Relaxed structures: Nb4W3Mo

Biaxial strain was applied to Nb4W3Mo in the (001) plane. Positive strain is tensile. Indices refer to the conventional cell of the ordered crystal (Pm). The atoms and the rest of the lattice relaxed, so that the only stress is the imposed one.

Nb4W3Mo (Pm), relaxed in PBE (GPAW):
{"group": "Pm", "cell": {"a": 2.803, "b": 9.115, "c": 5.359, "beta": 100.03}, "sites": [["Mo", "1a", 0.9986, 0, 0.997], ["Nb", "1a", 0.5009, 0, 0.5037], ["Nb", "1b", 0.5005, 0.5, 0.5012], ["Nb", "2c", 0.7514, 0.2494, 0.2477], ["W", "1b", 0.0009, 0.5, 0.9958], ["W", "2c", 0.2482, 0.2501, 0.7534]]}

Nb4W3Mo (Pm), -1.5% biaxial strain in the (001) plane, relaxed in r2SCAN (VASP):
{"group": "Pm", "cell": {"a": 2.756, "b": 8.955, "c": 5.442, "beta": 98.93}, "sites": [["Mo", "1a", 0.9981, 0, 0.9964], ["Nb", "1a", 0.5018, 0, 0.5039], ["Nb", "1b", 0.5014, 0.5, 0.5016], ["Nb", "2c", 0.751, 0.2493, 0.2473], ["W", "1b", 0.0004, 0.5, 0.9954], ["W", "2c", 0.2482, 0.2501, 0.7541]]}

Nb4W3Mo (Pm), -1.5% biaxial strain in the (001) plane, relaxed in PBE (GPAW):
{"group": "Pm", "cell": {"a": 2.761, "b": 8.978, "c": 5.446, "beta": 99.12}, "sites": [["Mo", "1a", 0.9981, 0, 0.9967], ["Nb", "1a", 0.5018, 0, 0.5039], ["Nb", "1b", 0.5013, 0.5, 0.5016], ["Nb", "2c", 0.7509, 0.2493, 0.2473], ["W", "1b", 0.0001, 0.5, 0.9957], ["W", "2c", 0.2485, 0.25, 0.7538]]}

Nb4W3Mo (Pm), -3% biaxial strain in the (001) plane, relaxed in r2SCAN (VASP):
{"group": "Pm", "cell": {"a": 2.714, "b": 8.818, "c": 5.541, "beta": 98.03}, "sites": [["Mo", "1a", 0.9977, 0, 0.9963], ["Nb", "1a", 0.5026, 0, 0.5038], ["Nb", "1b", 0.502, 0.5, 0.5018], ["Nb", "2c", 0.7507, 0.2493, 0.2471], ["W", "1b", 0.9996, 0.5, 0.9955], ["W", "2c", 0.2483, 0.2501, 0.7542]]}

Nb4W3Mo (Pm), -3% biaxial strain in the (001) plane, relaxed in PBE (GPAW):
{"group": "Pm", "cell": {"a": 2.719, "b": 8.841, "c": 5.541, "beta": 98.31}, "sites": [["Mo", "1a", 0.9976, 0, 0.9965], ["Nb", "1a", 0.5025, 0, 0.5038], ["Nb", "1b", 0.5019, 0.5, 0.5017], ["Nb", "2c", 0.7507, 0.2492, 0.2471], ["W", "1b", 0.9994, 0.5, 0.9958], ["W", "2c", 0.2487, 0.25, 0.754]]}

Nb4W3Mo (Pm), -4.5% biaxial strain in the (001) plane, relaxed in r2SCAN (VASP):
{"group": "Pm", "cell": {"a": 2.673, "b": 8.682, "c": 5.636, "beta": 97.42}, "sites": [["Mo", "1a", 0.9971, 0, 0.9962], ["Nb", "1a", 0.5034, 0, 0.5038], ["Nb", "1b", 0.5027, 0.5, 0.5021], ["Nb", "2c", 0.7504, 0.2493, 0.2469], ["W", "1b", 0.9988, 0.5, 0.9956], ["W", "2c", 0.2486, 0.25, 0.7543]]}

Nb4W3Mo (Pm), -4.5% biaxial strain in the (001) plane, relaxed in PBE (GPAW):
{"group": "Pm", "cell": {"a": 2.677, "b": 8.705, "c": 5.637, "beta": 97.71}, "sites": [["Mo", "1a", 0.9971, 0, 0.9964], ["Nb", "1a", 0.5032, 0, 0.5037], ["Nb", "1b", 0.5024, 0.5, 0.502], ["Nb", "2c", 0.7504, 0.2492, 0.247], ["W", "1b", 0.9986, 0.5, 0.9959], ["W", "2c", 0.2489, 0.2499, 0.754]]}

Nb4W3Mo (Pm), -4.5% biaxial strain in the (001) plane, other dimensions held, relaxed in r2SCAN (VASP):
{"group": "Pm", "cell": {"a": 2.672, "b": 8.682, "c": 5.342, "beta": 99.62}, "sites": [["Mo", "1a", 0.9965, 0, 0.9973], ["Nb", "1a", 0.5035, 0, 0.5025], ["Nb", "1b", 0.5029, 0.5, 0.5006], ["Nb", "2c", 0.7495, 0.2491, 0.2483], ["W", "1b", 0.9983, 0.5, 0.9963], ["W", "2c", 0.2499, 0.2498, 0.7534]]}

Nb4W3Mo (Pm), -4.5% biaxial strain in the (001) plane, other dimensions held, relaxed in PBE (GPAW):
{"group": "Pm", "cell": {"a": 2.677, "b": 8.705, "c": 5.352, "beta": 99.59}, "sites": [["Mo", "1a", 0.9966, 0, 0.9975], ["Nb", "1a", 0.5033, 0, 0.5025], ["Nb", "1b", 0.5027, 0.5, 0.5006], ["Nb", "2c", 0.7496, 0.2491, 0.2482], ["W", "1b", 0.9982, 0.5, 0.9966], ["W", "2c", 0.25, 0.2497, 0.7532]]}
